Relaxed structures: HgCN2

Hydrostatic pressure was applied to HgCN2. The atoms and the lattice relaxed at each pressure.

HgCN2 (P21/c), at 2 GPa, relaxed in r2SCAN+rVV10 (VASP):
{"group": "P2_1/c", "cell": {"a": 5.437, "b": 6.998, "c": 6.464, "beta": 110.32}, "sites": [["C", "4e", 0.4393, 0.1363, 0.269], ["Hg", "4e", 0.0067, 0.615, 0.7561], ["N", "4e", 0.1891, 0.137, 0.1988], ["N", "4e", 0.3272, 0.633, 0.1733]]}

HgCN2 (P21/c), at 2 GPa, relaxed in rev-vdW-DF2 (VASP):
{"group": "P2_1/c", "cell": {"a": 5.456, "b": 7.015, "c": 6.555, "beta": 110.07}, "sites": [["C", "4e", 0.4392, 0.1344, 0.2707], ["Hg", "4e", 0.0051, 0.6164, 0.754], ["N", "4e", 0.1887, 0.1355, 0.1969], ["N", "4e", 0.3277, 0.6308, 0.1687]]}

HgCN2 (P21/c), at 4 GPa, relaxed in r2SCAN+rVV10 (VASP):
{"group": "P2_1/c", "cell": {"a": 5.505, "b": 7.042, "c": 6.276, "beta": 116.12}, "sites": [["C", "4e", 0.4379, 0.1436, 0.2581], ["Hg", "4e", 0.0129, 0.61, 0.766], ["N", "4e", 0.198, 0.1425, 0.2369], ["N", "4e", 0.339, 0.6422, 0.228]]}

HgCN2 (P21/c), at 4 GPa, relaxed in rev-vdW-DF2 (VASP):
{"group": "P2_1/c", "cell": {"a": 5.537, "b": 7.051, "c": 6.342, "beta": 115.86}, "sites": [["C", "4e", 0.4373, 0.1434, 0.2579], ["Hg", "4e", 0.013, 0.6102, 0.7654], ["N", "4e", 0.1957, 0.1423, 0.232], ["N", "4e", 0.3386, 0.6416, 0.2244]]}

HgCN2 (P21/c), at 8 GPa, relaxed in r2SCAN+rVV10 (VASP):
{"group": "P2_1/c", "cell": {"a": 5.427, "b": 7.024, "c": 5.902, "beta": 114.79}, "sites": [["C", "4e", 0.4427, 0.1381, 0.2516], ["Hg", "4e", 0.0154, 0.616, 0.7717], ["N", "4e", 0.2103, 0.1372, 0.2521], ["N", "4e", 0.3402, 0.6364, 0.2537]]}

HgCN2 (P21/c), at 8 GPa, relaxed in rev-vdW-DF2 (VASP):
{"group": "P2_1/c", "cell": {"a": 5.457, "b": 7.028, "c": 5.937, "beta": 114.82}, "sites": [["C", "4e", 0.4422, 0.1393, 0.2507], ["Hg", "4e", 0.016, 0.6152, 0.772], ["N", "4e", 0.2103, 0.1381, 0.2516], ["N", "4e", 0.3415, 0.6373, 0.2554]]}
